Relaxed structures: C18H12Br4

Hydrostatic pressure was applied to C18H12Br4. The atoms and the lattice relaxed at each pressure.

C18H12Br4 (P-1), relaxed in BEEF-vdW (VASP):
{"group": "P-1", "cell": {"a": 7.729, "b": 7.743, "c": 9.191, "alpha": 95.33, "beta": 100.09, "gamma": 112.68}, "sites": [["Br", "2i", 0.2737, 0.79, 0.3278], ["Br", "2i", 0.3702, 0.6859, 0.9315], ["C", "2i", 0.0409, 0.0932, 0.034], ["C", "2i", 0.0856, 0.1564, 0.1927], ["C", "2i", 0.1682, 0.3438, 0.2564], ["C", "2i", 0.2196, 0.4233, 0.4152], ["C", "2i", 0.2268, 0.3129, 0.5287], ["C", "2i", 0.2682, 0.6177, 0.4667], ["C", "2i", 0.2733, 0.3877, 0.6805], ["C", "2i", 0.3124, 0.6962, 0.6181], ["C", "2i", 0.3138, 0.5793, 0.7243], ["H", "2i", 0.0492, 0.0471, 0.2621], ["H", "2i", 0.0746, 0.2027, 0.9645], ["H", "2i", 0.196, 0.4456, 0.1807], ["H", "2i", 0.198, 0.1645, 0.4963], ["H", "2i", 0.2791, 0.2988, 0.7638], ["H", "2i", 0.3452, 0.8448, 0.6524]]}

C18H12Br4 (P-1), relaxed in r2SCAN+D4 (our DFT code):
{"group": "P-1", "cell": {"a": 7.114, "b": 7.527, "c": 8.947, "alpha": 94.86, "beta": 99.27, "gamma": 111.66}, "sites": [["Br", "2i", 0.28, 0.7981, 0.3262], ["Br", "2i", 0.3637, 0.6819, 0.9397], ["C", "2i", 0.0419, 0.0944, 0.0333], ["C", "2i", 0.0877, 0.1575, 0.1942], ["C", "2i", 0.1723, 0.3473, 0.2563], ["C", "2i", 0.2235, 0.4256, 0.4171], ["C", "2i", 0.2306, 0.3113, 0.5328], ["C", "2i", 0.2708, 0.622, 0.4684], ["C", "2i", 0.2749, 0.3845, 0.687], ["C", "2i", 0.3116, 0.6989, 0.6217], ["C", "2i", 0.3122, 0.5781, 0.7302], ["H", "2i", 0.0498, 0.0459, 0.2668], ["H", "2i", 0.0759, 0.2065, 0.9609], ["H", "2i", 0.2009, 0.4515, 0.1775], ["H", "2i", 0.2041, 0.1608, 0.4997], ["H", "2i", 0.2818, 0.293, 0.7729], ["H", "2i", 0.3428, 0.8497, 0.656]]}

C18H12Br4 (P-1), relaxed in LDA (SIESTA):
{"group": "P-1", "cell": {"a": 6.683, "b": 7.386, "c": 8.764, "alpha": 93.8, "beta": 98.39, "gamma": 111.08}, "sites": [["Br", "2i", 0.2857, 0.8098, 0.3229], ["Br", "2i", 0.3628, 0.6829, 0.9521], ["C", "2i", 0.0425, 0.0969, 0.0327], ["C", "2i", 0.0879, 0.1584, 0.1967], ["C", "2i", 0.1745, 0.3533, 0.2568], ["C", "2i", 0.226, 0.4296, 0.4203], ["C", "2i", 0.2333, 0.3095, 0.54], ["C", "2i", 0.2744, 0.6307, 0.4701], ["C", "2i", 0.277, 0.382, 0.6984], ["C", "2i", 0.314, 0.7068, 0.6274], ["C", "2i", 0.3143, 0.5808, 0.7412], ["H", "2i", 0.0493, 0.0411, 0.276], ["H", "2i", 0.0777, 0.2153, 0.9542], ["H", "2i", 0.2031, 0.4632, 0.1714], ["H", "2i", 0.2078, 0.1525, 0.5057], ["H", "2i", 0.2858, 0.2851, 0.7904], ["H", "2i", 0.3463, 0.865, 0.6617]]}

C18H12Br4 (P-1), relaxed in rev-vdW-DF2 (CP2K):
{"group": "P-1", "cell": {"a": 7.076, "b": 7.555, "c": 8.995, "alpha": 94.69, "beta": 99.16, "gamma": 111.85}, "sites": [["Br", "2i", 0.2805, 0.8015, 0.3242], ["Br", "2i", 0.3649, 0.6841, 0.9413], ["C", "2i", 0.0416, 0.0947, 0.0334], ["C", "2i", 0.086, 0.1571, 0.1943], ["C", "2i", 0.1716, 0.3477, 0.2563], ["C", "2i", 0.223, 0.4257, 0.4171], ["C", "2i", 0.2306, 0.3109, 0.5332], ["C", "2i", 0.2706, 0.6226, 0.4683], ["C", "2i", 0.2754, 0.3844, 0.6875], ["C", "2i", 0.3115, 0.7, 0.6215], ["C", "2i", 0.3126, 0.5785, 0.7302], ["H", "2i", 0.0468, 0.0446, 0.2674], ["H", "2i", 0.0766, 0.2081, 0.9607], ["H", "2i", 0.2008, 0.4529, 0.177], ["H", "2i", 0.2044, 0.1594, 0.5004], ["H", "2i", 0.2829, 0.2923, 0.7739], ["H", "2i", 0.3425, 0.8517, 0.6556]]}

C18H12Br4 (P-1), at 2 GPa, relaxed in r2SCAN+D3(BJ) (our DFT code):
{"group": "P-1", "cell": {"a": 6.613, "b": 7.13, "c": 8.732, "alpha": 93.77, "beta": 98.49, "gamma": 110.58}, "sites": [["Br", "2i", 0.2862, 0.8165, 0.3259], ["Br", "2i", 0.3627, 0.6881, 0.952], ["C", "2i", 0.0442, 0.0968, 0.0349], ["C", "2i", 0.0786, 0.1545, 0.1981], ["C", "2i", 0.1768, 0.3498, 0.2613], ["C", "2i", 0.2243, 0.4261, 0.4241], ["C", "2i", 0.2294, 0.3032, 0.5427], ["C", "2i", 0.2722, 0.6308, 0.4738], ["C", "2i", 0.2748, 0.3776, 0.6992], ["C", "2i", 0.3091, 0.7078, 0.6287], ["C", "2i", 0.3108, 0.5795, 0.7407], ["H", "2i", 0.0222, 0.0363, 0.2712], ["H", "2i", 0.0921, 0.2185, 0.9636], ["H", "2i", 0.2033, 0.1461, 0.51], ["H", "2i", 0.2205, 0.4608, 0.1812], ["H", "2i", 0.2841, 0.2806, 0.7877], ["H", "2i", 0.3366, 0.8643, 0.6621]]}

C18H12Br4 (P-1), at 2 GPa, relaxed in rVV10 (our DFT code):
{"group": "P-1", "cell": {"a": 6.623, "b": 7.109, "c": 8.741, "alpha": 93.87, "beta": 98.25, "gamma": 109.9}, "sites": [["Br", "2i", 0.286, 0.8219, 0.3262], ["Br", "2i", 0.3651, 0.693, 0.9572], ["C", "2i", 0.045, 0.0971, 0.0351], ["C", "2i", 0.0766, 0.1556, 0.1986], ["C", "2i", 0.1774, 0.3512, 0.2624], ["C", "2i", 0.2242, 0.4276, 0.4258], ["C", "2i", 0.2282, 0.3033, 0.545], ["C", "2i", 0.2733, 0.6337, 0.4757], ["C", "2i", 0.274, 0.3783, 0.7021], ["C", "2i", 0.3111, 0.7114, 0.6312], ["C", "2i", 0.3122, 0.582, 0.7438], ["H", "2i", 0.0159, 0.0378, 0.2718], ["H", "2i", 0.0969, 0.2189, 0.9635], ["H", "2i", 0.2005, 0.1445, 0.5122], ["H", "2i", 0.2247, 0.4624, 0.1821], ["H", "2i", 0.2823, 0.28, 0.791], ["H", "2i", 0.34, 0.8694, 0.6648]]}

C18H12Br4 (P-1), at 2 GPa, relaxed in BEEF-vdW (VASP):
{"group": "P-1", "cell": {"a": 6.989, "b": 7.314, "c": 8.891, "alpha": 94.35, "beta": 98.47, "gamma": 111.35}, "sites": [["Br", "2i", 0.2807, 0.8092, 0.326], ["Br", "2i", 0.3663, 0.6915, 0.9453], ["C", "2i", 0.0431, 0.0958, 0.0349], ["C", "2i", 0.0795, 0.1544, 0.1967], ["C", "2i", 0.1734, 0.3477, 0.2603], ["C", "2i", 0.2226, 0.4254, 0.4217], ["C", "2i", 0.2293, 0.307, 0.539], ["C", "2i", 0.2704, 0.6275, 0.4714], ["C", "2i", 0.2757, 0.3826, 0.6937], ["C", "2i", 0.3099, 0.7059, 0.6249], ["C", "2i", 0.3126, 0.5817, 0.7355], ["H", "2i", 0.0284, 0.0386, 0.2682], ["H", "2i", 0.0876, 0.2142, 0.9649], ["H", "2i", 0.2023, 0.1524, 0.5073], ["H", "2i", 0.2128, 0.4562, 0.1821], ["H", "2i", 0.2846, 0.2886, 0.7802], ["H", "2i", 0.3387, 0.8598, 0.6581]]}

C18H12Br4 (P-1), at 2 GPa, relaxed in r2SCAN+D4 (our DFT code):
{"group": "P-1", "cell": {"a": 6.636, "b": 7.142, "c": 8.735, "alpha": 93.68, "beta": 98.52, "gamma": 110.63}, "sites": [["Br", "2i", 0.2858, 0.8152, 0.3247], ["Br", "2i", 0.3627, 0.688, 0.9503], ["C", "2i", 0.0445, 0.0966, 0.0348], ["C", "2i", 0.0787, 0.1543, 0.1979], ["C", "2i", 0.1769, 0.3494, 0.2607], ["C", "2i", 0.2243, 0.4258, 0.4233], ["C", "2i", 0.2294, 0.3033, 0.5421], ["C", "2i", 0.272, 0.63, 0.4726], ["C", "2i", 0.2747, 0.3777, 0.6984], ["C", "2i", 0.3089, 0.7071, 0.6273], ["C", "2i", 0.3106, 0.5792, 0.7395], ["H", "2i", 0.0221, 0.0365, 0.2711], ["H", "2i", 0.0929, 0.2181, 0.9634], ["H", "2i", 0.2034, 0.1463, 0.5097], ["H", "2i", 0.221, 0.46, 0.1804], ["H", "2i", 0.284, 0.281, 0.7871], ["H", "2i", 0.3365, 0.8634, 0.6603]]}

C18H12Br4 (P-1), at 2 GPa, relaxed in HSE06+D3(BJ) (our DFT code):
{"group": "P-1", "cell": {"a": 6.632, "b": 7.099, "c": 8.697, "alpha": 93.75, "beta": 98.15, "gamma": 110.56}, "sites": [["Br", "2i", 0.2858, 0.8163, 0.3262], ["Br", "2i", 0.3648, 0.6888, 0.952], ["C", "2i", 0.0427, 0.0967, 0.0344], ["C", "2i", 0.0779, 0.1546, 0.1985], ["C", "2i", 0.1753, 0.3495, 0.2611], ["C", "2i", 0.2238, 0.426, 0.4247], ["C", "2i", 0.2292, 0.3029, 0.5432], ["C", "2i", 0.2721, 0.6311, 0.4736], ["C", "2i", 0.2749, 0.3774, 0.6997], ["C", "2i", 0.3102, 0.708, 0.6289], ["C", "2i", 0.3119, 0.5799, 0.7415], ["H", "2i", 0.0233, 0.0358, 0.2721], ["H", "2i", 0.0884, 0.2189, 0.9626], ["H", "2i", 0.2022, 0.1451, 0.5105], ["H", "2i", 0.2186, 0.4612, 0.1807], ["H", "2i", 0.2838, 0.2799, 0.7884], ["H", "2i", 0.3394, 0.8655, 0.6622]]}

C18H12Br4 (P-1), at 4 GPa, relaxed in r2SCAN+D3(BJ) (our DFT code):
{"group": "P-1", "cell": {"a": 6.413, "b": 6.937, "c": 8.599, "alpha": 90.52, "beta": 97.63, "gamma": 111.77}, "sites": [["Br", "2i", 0.2873, 0.8205, 0.2988], ["Br", "2i", 0.3676, 0.6937, 0.9376], ["C", "2i", 0.0436, 0.0975, 0.0343], ["C", "2i", 0.0678, 0.1477, 0.1977], ["C", "2i", 0.176, 0.3461, 0.2559], ["C", "2i", 0.2215, 0.4209, 0.4173], ["C", "2i", 0.2282, 0.2947, 0.5427], ["C", "2i", 0.2686, 0.6305, 0.4575], ["C", "2i", 0.2765, 0.3719, 0.6976], ["C", "2i", 0.3025, 0.7085, 0.6103], ["C", "2i", 0.3094, 0.5782, 0.7299], ["H", "2i", 0.0011, 0.9759, 0.7257], ["H", "2i", 0.1005, 0.2289, 0.9619], ["H", "2i", 0.2041, 0.1341, 0.5161], ["H", "2i", 0.231, 0.4622, 0.1714], ["H", "2i", 0.2924, 0.2741, 0.7916], ["H", "2i", 0.3268, 0.868, 0.6366]]}

C18H12Br4 (P-1), at 4 GPa, relaxed in rVV10 (our DFT code):
{"group": "P-1", "cell": {"a": 6.442, "b": 6.951, "c": 8.608, "alpha": 89.8, "beta": 82.66, "gamma": 67.98}, "sites": [["Br", "2i", 0.2875, 0.1764, 0.7091], ["Br", "2i", 0.3721, 0.3013, 0.0638], ["C", "2i", 0.0424, 0.9023, 0.9661], ["C", "2i", 0.0644, 0.853, 0.8025], ["C", "2i", 0.1732, 0.6538, 0.7457], ["C", "2i", 0.2198, 0.5789, 0.5844], ["C", "2i", 0.2274, 0.7053, 0.4569], ["C", "2i", 0.2684, 0.3682, 0.5463], ["C", "2i", 0.2773, 0.6269, 0.3023], ["C", "2i", 0.3037, 0.2892, 0.3939], ["C", "2i", 0.3117, 0.4194, 0.2723], ["H", "2i", 0.0056, 0.0224, 0.2755], ["H", "2i", 0.1001, 0.7695, 0.0395], ["H", "2i", 0.2022, 0.867, 0.4817], ["H", "2i", 0.2285, 0.5369, 0.8318], ["H", "2i", 0.2943, 0.7247, 0.2068], ["H", "2i", 0.3292, 0.1285, 0.3695]]}

C18H12Br4 (P-1), at 4 GPa, relaxed in BEEF-vdW (VASP):
{"group": "P-1", "cell": {"a": 6.602, "b": 7.097, "c": 8.735, "alpha": 93.02, "beta": 97.71, "gamma": 110.93}, "sites": [["Br", "2i", 0.2844, 0.8178, 0.3172], ["Br", "2i", 0.3655, 0.6936, 0.946], ["C", "2i", 0.0437, 0.097, 0.0347], ["C", "2i", 0.0739, 0.1526, 0.1975], ["C", "2i", 0.1755, 0.3487, 0.2593], ["C", "2i", 0.2227, 0.4248, 0.4213], ["C", "2i", 0.2293, 0.3018, 0.5419], ["C", "2i", 0.2701, 0.631, 0.4679], ["C", "2i", 0.2764, 0.378, 0.6974], ["C", "2i", 0.3063, 0.7089, 0.6218], ["C", "2i", 0.3111, 0.5811, 0.7361], ["H", "2i", 0.0128, 0.0338, 0.2712], ["H", "2i", 0.0948, 0.2208, 0.9636], ["H", "2i", 0.2036, 0.1441, 0.5118], ["H", "2i", 0.2228, 0.4607, 0.1786], ["H", "2i", 0.2886, 0.2816, 0.7867], ["H", "2i", 0.3318, 0.8655, 0.6527]]}

C18H12Br4 (P-1), at 4 GPa, relaxed in r2SCAN+D4 (our DFT code):
{"group": "P-1", "cell": {"a": 6.427, "b": 6.951, "c": 8.597, "alpha": 90.56, "beta": 97.65, "gamma": 111.83}, "sites": [["Br", "2i", 0.2871, 0.8195, 0.2989], ["Br", "2i", 0.3676, 0.6937, 0.9373], ["C", "2i", 0.0435, 0.0974, 0.0343], ["C", "2i", 0.0683, 0.1477, 0.1978], ["C", "2i", 0.1757, 0.346, 0.2557], ["C", "2i", 0.2215, 0.421, 0.4172], ["C", "2i", 0.2283, 0.2952, 0.5426], ["C", "2i", 0.2687, 0.6301, 0.4575], ["C", "2i", 0.2766, 0.3725, 0.6975], ["C", "2i", 0.3028, 0.7082, 0.6102], ["C", "2i", 0.3096, 0.5783, 0.7297], ["H", "2i", 0.0004, 0.0242, 0.2744], ["H", "2i", 0.0996, 0.2284, 0.9618], ["H", "2i", 0.2041, 0.1349, 0.516], ["H", "2i", 0.2297, 0.4617, 0.1712], ["H", "2i", 0.2923, 0.275, 0.7916], ["H", "2i", 0.3271, 0.8675, 0.6365]]}

C18H12Br4 (P-1), at 4 GPa, relaxed in HSE06+D3(BJ) (our DFT code):
{"group": "P-1", "cell": {"a": 6.409, "b": 6.905, "c": 8.566, "alpha": 90.79, "beta": 97.38, "gamma": 111.39}, "sites": [["Br", "2i", 0.2863, 0.8201, 0.3012], ["Br", "2i", 0.3688, 0.6937, 0.9394], ["C", "2i", 0.0423, 0.0974, 0.0338], ["C", "2i", 0.0673, 0.1486, 0.1982], ["C", "2i", 0.1752, 0.3462, 0.2562], ["C", "2i", 0.2215, 0.4214, 0.4187], ["C", "2i", 0.2283, 0.2949, 0.5434], ["C", "2i", 0.269, 0.6312, 0.459], ["C", "2i", 0.2765, 0.3719, 0.6986], ["C", "2i", 0.3043, 0.7091, 0.6124], ["C", "2i", 0.3107, 0.5788, 0.7319], ["H", "2i", 0.0006, 0.9749, 0.725], ["H", "2i", 0.0971, 0.2284, 0.9609], ["H", "2i", 0.2032, 0.1336, 0.5162], ["H", "2i", 0.2302, 0.4624, 0.1718], ["H", "2i", 0.2913, 0.2733, 0.7925], ["H", "2i", 0.3307, 0.8697, 0.6393]]}

C18H12Br4 (P-1), at 6 GPa, relaxed in r2SCAN+D3(BJ) (our DFT code):
{"group": "P-1", "cell": {"a": 6.271, "b": 6.821, "c": 8.509, "alpha": 88.87, "beta": 82.99, "gamma": 67.35}, "sites": [["Br", "2i", 0.2899, 0.1744, 0.7156], ["Br", "2i", 0.3715, 0.301, 0.0684], ["C", "2i", 0.0417, 0.9017, 0.966], ["C", "2i", 0.0617, 0.8557, 0.8018], ["C", "2i", 0.1746, 0.6542, 0.7466], ["C", "2i", 0.2203, 0.5796, 0.5855], ["C", "2i", 0.2281, 0.708, 0.4565], ["C", "2i", 0.2677, 0.3665, 0.5503], ["C", "2i", 0.2783, 0.6286, 0.3023], ["C", "2i", 0.3003, 0.2874, 0.3984], ["C", "2i", 0.3101, 0.4192, 0.2747], ["H", "2i", 0.0119, 0.0169, 0.2773], ["H", "2i", 0.1005, 0.7643, 0.0393], ["H", "2i", 0.2046, 0.8709, 0.4802], ["H", "2i", 0.2335, 0.5346, 0.8339], ["H", "2i", 0.2982, 0.7266, 0.2053], ["H", "2i", 0.3224, 0.1259, 0.3756]]}

C18H12Br4 (P-1), at 6 GPa, relaxed in rVV10 (our DFT code):
{"group": "P-1", "cell": {"a": 6.296, "b": 6.837, "c": 8.537, "alpha": 88.5, "beta": 83.14, "gamma": 67.37}, "sites": [["Br", "2i", 0.2915, 0.1709, 0.7201], ["Br", "2i", 0.3739, 0.2979, 0.0683], ["C", "2i", 0.0412, 0.9015, 0.9663], ["C", "2i", 0.0593, 0.8555, 0.8021], ["C", "2i", 0.1728, 0.6537, 0.7474], ["C", "2i", 0.2191, 0.5791, 0.5864], ["C", "2i", 0.2266, 0.708, 0.4563], ["C", "2i", 0.2682, 0.365, 0.5523], ["C", "2i", 0.2777, 0.628, 0.3023], ["C", "2i", 0.3018, 0.2852, 0.4006], ["C", "2i", 0.3113, 0.4175, 0.2759], ["H", "2i", 0.0155, 0.0166, 0.2778], ["H", "2i", 0.101, 0.7633, 0.0403], ["H", "2i", 0.2017, 0.8721, 0.479], ["H", "2i", 0.2322, 0.5336, 0.8357], ["H", "2i", 0.2975, 0.7265, 0.2045], ["H", "2i", 0.325, 0.1226, 0.379]]}

C18H12Br4 (P-1), at 6 GPa, relaxed in BEEF-vdW (VASP):
{"group": "P-1", "cell": {"a": 6.417, "b": 6.958, "c": 8.608, "alpha": 89.73, "beta": 82.74, "gamma": 67.58}, "sites": [["Br", "2i", 0.2877, 0.178, 0.7113], ["Br", "2i", 0.3715, 0.3017, 0.0692], ["C", "2i", 0.0424, 0.9023, 0.9666], ["C", "2i", 0.0649, 0.8528, 0.8035], ["C", "2i", 0.173, 0.6534, 0.7476], ["C", "2i", 0.2195, 0.5781, 0.5868], ["C", "2i", 0.2278, 0.7035, 0.4596], ["C", "2i", 0.2675, 0.368, 0.5495], ["C", "2i", 0.2778, 0.6248, 0.3058], ["C", "2i", 0.3024, 0.2889, 0.3977], ["C", "2i", 0.311, 0.4182, 0.2761], ["H", "2i", 0.0039, 0.0234, 0.2743], ["H", "2i", 0.0995, 0.7706, 0.0397], ["H", "2i", 0.2033, 0.8638, 0.4836], ["H", "2i", 0.227, 0.5371, 0.8332], ["H", "2i", 0.2957, 0.7213, 0.211], ["H", "2i", 0.3265, 0.1298, 0.3739]]}

C18H12Br4 (P-1), at 6 GPa, relaxed in r2SCAN+D4 (our DFT code):
{"group": "P-1", "cell": {"a": 6.282, "b": 6.829, "c": 8.506, "alpha": 88.87, "beta": 82.97, "gamma": 67.3}, "sites": [["Br", "2i", 0.2898, 0.1753, 0.716], ["Br", "2i", 0.3714, 0.3009, 0.069], ["C", "2i", 0.0418, 0.9018, 0.966], ["C", "2i", 0.062, 0.8557, 0.8018], ["C", "2i", 0.1744, 0.6543, 0.7468], ["C", "2i", 0.2202, 0.5796, 0.5858], ["C", "2i", 0.2279, 0.7076, 0.4567], ["C", "2i", 0.2678, 0.3668, 0.5507], ["C", "2i", 0.2782, 0.6281, 0.3026], ["C", "2i", 0.3007, 0.2874, 0.3989], ["C", "2i", 0.3102, 0.4189, 0.2752], ["H", "2i", 0.0111, 0.017, 0.2774], ["H", "2i", 0.1006, 0.7646, 0.0393], ["H", "2i", 0.2042, 0.8705, 0.4803], ["H", "2i", 0.2329, 0.5351, 0.8343], ["H", "2i", 0.2978, 0.7259, 0.2055], ["H", "2i", 0.323, 0.126, 0.3763]]}

C18H12Br4 (P-1), at 6 GPa, relaxed in HSE06+D3(BJ) (our DFT code):
{"group": "P-1", "cell": {"a": 6.262, "b": 6.788, "c": 8.475, "alpha": 88.89, "beta": 83.15, "gamma": 67.62}, "sites": [["Br", "2i", 0.2892, 0.175, 0.7155], ["Br", "2i", 0.3725, 0.3008, 0.0679], ["C", "2i", 0.0408, 0.9019, 0.9665], ["C", "2i", 0.0609, 0.8552, 0.8014], ["C", "2i", 0.1743, 0.6544, 0.7466], ["C", "2i", 0.2202, 0.5795, 0.5847], ["C", "2i", 0.228, 0.708, 0.4558], ["C", "2i", 0.2679, 0.3659, 0.5502], ["C", "2i", 0.2782, 0.6286, 0.3015], ["C", "2i", 0.3019, 0.2868, 0.3978], ["C", "2i", 0.3111, 0.4186, 0.2736], ["H", "2i", 0.0129, 0.0172, 0.2779], ["H", "2i", 0.0984, 0.7644, 0.0402], ["H", "2i", 0.2037, 0.8718, 0.4795], ["H", "2i", 0.2343, 0.5347, 0.8341], ["H", "2i", 0.2971, 0.7275, 0.2043], ["H", "2i", 0.3263, 0.124, 0.3751]]}

C18H12Br4 (P-1), at 8 GPa, relaxed in r2SCAN+D3(BJ) (our DFT code):
{"group": "P-1", "cell": {"a": 6.149, "b": 6.73, "c": 8.449, "alpha": 88.14, "beta": 83.33, "gamma": 67.13}, "sites": [["Br", "2i", 0.2923, 0.1701, 0.7219], ["Br", "2i", 0.3729, 0.2986, 0.0696], ["C", "2i", 0.0406, 0.9011, 0.9661], ["C", "2i", 0.0578, 0.857, 0.8013], ["C", "2i", 0.1744, 0.6535, 0.7474], ["C", "2i", 0.2199, 0.5793, 0.5862], ["C", "2i", 0.2274, 0.7098, 0.4556], ["C", "2i", 0.2681, 0.3635, 0.5532], ["C", "2i", 0.2785, 0.6294, 0.3015], ["C", "2i", 0.2998, 0.2839, 0.4014], ["C", "2i", 0.3104, 0.4175, 0.2759], ["H", "2i", 0.0194, 0.0138, 0.2791], ["H", "2i", 0.1005, 0.7601, 0.0397], ["H", "2i", 0.2037, 0.8748, 0.4785], ["H", "2i", 0.2364, 0.5321, 0.8362], ["H", "2i", 0.2998, 0.7283, 0.203], ["H", "2i", 0.3204, 0.1208, 0.3802]]}

C18H12Br4 (P-1), at 8 GPa, relaxed in rVV10 (our DFT code):
{"group": "P-1", "cell": {"a": 6.178, "b": 6.722, "c": 8.487, "alpha": 88.2, "beta": 83.49, "gamma": 67.65}, "sites": [["Br", "2i", 0.2911, 0.1662, 0.7225], ["Br", "2i", 0.375, 0.2952, 0.0674], ["C", "2i", 0.0412, 0.9006, 0.9662], ["C", "2i", 0.0555, 0.8554, 0.8017], ["C", "2i", 0.175, 0.6522, 0.7472], ["C", "2i", 0.2197, 0.5783, 0.5858], ["C", "2i", 0.2269, 0.71, 0.4552], ["C", "2i", 0.2685, 0.3615, 0.5525], ["C", "2i", 0.2785, 0.6293, 0.3008], ["C", "2i", 0.3005, 0.2815, 0.4007], ["C", "2i", 0.3115, 0.416, 0.2751], ["H", "2i", 0.0264, 0.0161, 0.2783], ["H", "2i", 0.1048, 0.7595, 0.04], ["H", "2i", 0.202, 0.8764, 0.478], ["H", "2i", 0.2406, 0.5308, 0.8357], ["H", "2i", 0.3, 0.7292, 0.2024], ["H", "2i", 0.3216, 0.1171, 0.3795]]}

C18H12Br4 (P-1), at 8 GPa, relaxed in BEEF-vdW (VASP):
{"group": "P-1", "cell": {"a": 6.262, "b": 6.852, "c": 8.528, "alpha": 88.62, "beta": 83.19, "gamma": 67.14}, "sites": [["Br", "2i", 0.2913, 0.1733, 0.7199], ["Br", "2i", 0.3728, 0.2991, 0.0712], ["C", "2i", 0.041, 0.9016, 0.9666], ["C", "2i", 0.0605, 0.8554, 0.8025], ["C", "2i", 0.1725, 0.6535, 0.7485], ["C", "2i", 0.219, 0.5786, 0.5877], ["C", "2i", 0.2273, 0.7064, 0.458], ["C", "2i", 0.2677, 0.3654, 0.5536], ["C", "2i", 0.2783, 0.6264, 0.3043], ["C", "2i", 0.3012, 0.2858, 0.402], ["C", "2i", 0.3109, 0.4171, 0.2776], ["H", "2i", 0.0119, 0.0178, 0.277], ["H", "2i", 0.099, 0.7651, 0.0404], ["H", "2i", 0.2033, 0.8687, 0.4804], ["H", "2i", 0.2294, 0.5344, 0.8362], ["H", "2i", 0.2988, 0.7235, 0.2074], ["H", "2i", 0.3237, 0.1249, 0.3805]]}

C18H12Br4 (P-1), at 8 GPa, relaxed in r2SCAN+D4 (our DFT code):
{"group": "P-1", "cell": {"a": 6.156, "b": 6.737, "c": 8.446, "alpha": 88.13, "beta": 83.33, "gamma": 67.05}, "sites": [["Br", "2i", 0.2925, 0.1708, 0.7224], ["Br", "2i", 0.3727, 0.2984, 0.0703], ["C", "2i", 0.0407, 0.9012, 0.966], ["C", "2i", 0.0582, 0.8572, 0.8012], ["C", "2i", 0.1744, 0.6536, 0.7476], ["C", "2i", 0.22, 0.5792, 0.5865], ["C", "2i", 0.2273, 0.7093, 0.4558], ["C", "2i", 0.2682, 0.3637, 0.5536], ["C", "2i", 0.2784, 0.6288, 0.3017], ["C", "2i", 0.2999, 0.2838, 0.402], ["C", "2i", 0.3103, 0.4171, 0.2764], ["H", "2i", 0.0185, 0.0136, 0.2793], ["H", "2i", 0.1006, 0.7602, 0.0396], ["H", "2i", 0.2035, 0.8742, 0.4784], ["H", "2i", 0.236, 0.5324, 0.8366], ["H", "2i", 0.2995, 0.7274, 0.2031], ["H", "2i", 0.3206, 0.1208, 0.3811]]}

C18H12Br4 (P-1), at 8 GPa, relaxed in HSE06+D3(BJ) (our DFT code):
{"group": "P-1", "cell": {"a": 6.133, "b": 6.702, "c": 8.414, "alpha": 88.1, "beta": 83.55, "gamma": 67.26}, "sites": [["Br", "2i", 0.2924, 0.1708, 0.7221], ["Br", "2i", 0.3737, 0.2986, 0.0695], ["C", "2i", 0.0397, 0.9013, 0.9665], ["C", "2i", 0.0572, 0.8571, 0.8007], ["C", "2i", 0.1739, 0.6542, 0.7474], ["C", "2i", 0.2198, 0.5795, 0.5855], ["C", "2i", 0.2275, 0.71, 0.4549], ["C", "2i", 0.2681, 0.3633, 0.5534], ["C", "2i", 0.2787, 0.6295, 0.3007], ["C", "2i", 0.3008, 0.2837, 0.4013], ["C", "2i", 0.3112, 0.4172, 0.275], ["H", "2i", 0.0196, 0.013, 0.28], ["H", "2i", 0.0982, 0.7598, 0.0406], ["H", "2i", 0.2031, 0.8756, 0.4775], ["H", "2i", 0.236, 0.5323, 0.8365], ["H", "2i", 0.2994, 0.7291, 0.2018], ["H", "2i", 0.3235, 0.1195, 0.3802]]}

C18H12Br4 (P-1), at 8 GPa, relaxed in rev-vdW-DF2 (CP2K):
{"group": "P-1", "cell": {"a": 6.127, "b": 6.772, "c": 8.508, "alpha": 88.13, "beta": 83.41, "gamma": 67.03}, "sites": [["Br", "2i", 0.2924, 0.1678, 0.7238], ["Br", "2i", 0.3726, 0.2976, 0.0693], ["C", "2i", 0.0409, 0.9008, 0.9661], ["C", "2i", 0.0568, 0.8569, 0.8015], ["C", "2i", 0.1747, 0.6527, 0.748], ["C", "2i", 0.2196, 0.5789, 0.5871], ["C", "2i", 0.2276, 0.7096, 0.4566], ["C", "2i", 0.2681, 0.3633, 0.5539], ["C", "2i", 0.2784, 0.6291, 0.3025], ["C", "2i", 0.2994, 0.2833, 0.4025], ["C", "2i", 0.3104, 0.4172, 0.2771], ["H", "2i", 0.0226, 0.0136, 0.2793], ["H", "2i", 0.1023, 0.7589, 0.0399], ["H", "2i", 0.2043, 0.8751, 0.4797], ["H", "2i", 0.2372, 0.5307, 0.8373], ["H", "2i", 0.3008, 0.7282, 0.2037], ["H", "2i", 0.3197, 0.1195, 0.3813]]}
